Orthorhombic La2RhGa from first principles

This crystal was modelled from La2PtGa (Amm2) by replacing Pt by Rh.

How was it computed?
We optimised the atoms and lattice with plane-wave PBEsol in our DFT code, keeping the symmetry. For comparison we relaxed it with the machine-learned potential SevenNet-l3i5.

Computing times, on virtual CPUs of a shared AMD EPYC server
Method | k-points | One run
PBEsol (our DFT code) | 9×10×10 | 58 s on 1 CPU
OFR2 (VASP) | 9×10×10 | not given
HSE06 (VASP) | 8×8×8 | not given
SevenNet-l3i5 | n/a | under 1 s on 1 CPU
PBEsol+DMFT (w2dynamics) | 8×8×8 | not given
One run is the wall time to compute the 4-atom cell from scratch, at fixed geometry with those k-points, plus any analysis of its bands, orbitals and charges, which differs between methods. HSE06 (VASP) takes its exact exchange from every second k-point along each axis. DMFT's k-points and times are for primitive cells, which can have fewer atoms, and one run covers its bands and all the iterations of its loop.

The plasma energy is the unscreened one, from the bands' slopes on the Fermi surface, which was sampled on a fine grid of its own, and not on the k-mesh. It is not the plasmon's energy, which is shifted by transitions between bands. Among metals that have been measured, Drude fits to optical data mostly come within 10% of such values for simple and noble metals. They are up to about 40% lower for transition metals and their compounds, and lower still for strongly correlated ones. The mean over directions is a root mean square. The resistivity is only the part that phonons cause in a perfect, ordered crystal, by the Boltzmann equation with harmonic phonons and no thermal expansion. In tests, half of 74 compounds measured 1.1 to 2 times r2SCAN's value, or 1.2 to 2.1 times PBEsol's, in part from their defects. A quarter measured more, carbides often several times as much, and a few about a third less than was computed. With a mean free path under about 3 nm a real metal's resistivity begins to saturate. That is left out, and may be why PBEsol puts titanium's and vanadium's about 25% high. The mean over directions is the inverse of the mean conductivity, and is near a polycrystal's value.

Where are the atoms?
The crystal is orthorhombic (Amm2). Its primitive cell in extended XYZ format, in Å:
4
Lattice="3.9459 0 0 0 2.262 5.4669 0 -2.262 5.4669" pbc="T T T"
Ga 1.973 0 4.635
La 0 0 0.13
La 1.973 0 7.91
Rh 0 0 2.933

What is known of its stability?
At 0 K, PBEsol finds no imaginary vibration in a supercell of 108 atoms.

What does the calculation predict?
Property | PBEsol | SevenNet-l3i5
Formation energy (eV/atom) | −0.626 | −0.720
Volume per atom (Å³) | 24.40 | 25.90
Resistivity from phonons at 300 K (mean over directions), in μΩ cm | 105 | n/a
Drude plasma energy (mean over directions), in eV | 3.04 | n/a

It has no band gap in PBEsol. It has none in HSE06 either. r2SCAN in our DFT code has no result, as it relaxes the crystal to another structure. The hybrid HSE06 in our DFT code has no result, as it relaxes the parent to another structure. Dynamical mean-field theory (PBEsol+DMFT in w2dynamics; U = 4.5 eV and J = 0.67 eV on Rh d; no 4f states) describes the paramagnet at 600 K. Such results depend on U and J. The paramagnet is a Fermi liquid. It has a mass enhancement of 1.0 and no large unscreened d moment.